Relaxed structures: NiAg6

In NiAg6, every Ag atom was replaced by Li, Cu, Cd or Au. Each began in the structure of NiAg6, and the atoms and the lattice relaxed within its symmetry.

NiAg6 (R-3m), unstable to distortion according to a learned potential, relaxed in r2SCAN (VASP):
{"group": "R-3m", "cell": {"a": 4.527, "c": 19.414}, "sites": [["Ag", "6c", 0, 0, 0.139], ["Ag", "6c", 0, 0, 0.2876], ["Ag", "6c", 0, 0, 0.4273], ["Ni", "3a", 0, 0, 0]]}

NiLi6 (R-3m), relaxed in PBEsol (VASP):
{"group": "R-3m", "cell": {"a": 4.432, "c": 19.334}, "sites": [["Li", "6c", 0, 0, 0.1325], ["Li", "6c", 0, 0, 0.2904], ["Li", "6c", 0, 0, 0.4196], ["Ni", "3a", 0, 0, 0]]}

NiCu6 (R-3m), unstable to distortion according to a learned potential, relaxed in PBEsol (VASP):
{"group": "R-3m", "cell": {"a": 3.99, "c": 17.108}, "sites": [["Cu", "6c", 0, 0, 0.1424], ["Cu", "6c", 0, 0, 0.2856], ["Cu", "6c", 0, 0, 0.4274], ["Ni", "3a", 0, 0, 0]]}

NiCd6 (R-3m), unstable to distortion according to a learned potential, relaxed in PBEsol (VASP):
{"group": "R-3m", "cell": {"a": 4.703, "c": 20.555}, "sites": [["Cd", "6c", 0, 0, 0.1333], ["Cd", "6c", 0, 0, 0.2909], ["Cd", "6c", 0, 0, 0.4275], ["Ni", "3a", 0, 0, 0]]}

NiAu6 (R-3m), unstable to distortion according to a learned potential, relaxed in PBEsol (VASP):
{"group": "R-3m", "cell": {"a": 4.502, "c": 19.348}, "sites": [["Au", "6c", 0, 0, 0.1391], ["Au", "6c", 0, 0, 0.2877], ["Au", "6c", 0, 0, 0.4273], ["Ni", "3a", 0, 0, 0]]}

NiCd6 (R-3m), held on the lattice of NiAg6, relaxed in r2SCAN (VASP):
{"group": "R-3m", "cell": {"a": 4.527, "c": 19.414}, "sites": [["Cd", "6c", 0, 0, 0.136], ["Cd", "6c", 0, 0, 0.289], ["Cd", "6c", 0, 0, 0.4273], ["Ni", "3a", 0, 0, 0]]}

NiCd6 (R-3m), held on the lattice of NiAg6, relaxed in PBEsol (VASP):
{"group": "R-3m", "cell": {"a": 4.471, "c": 19.182}, "sites": [["Cd", "6c", 0, 0, 0.1365], ["Cd", "6c", 0, 0, 0.2888], ["Cd", "6c", 0, 0, 0.4273], ["Ni", "3a", 0, 0, 0]]}
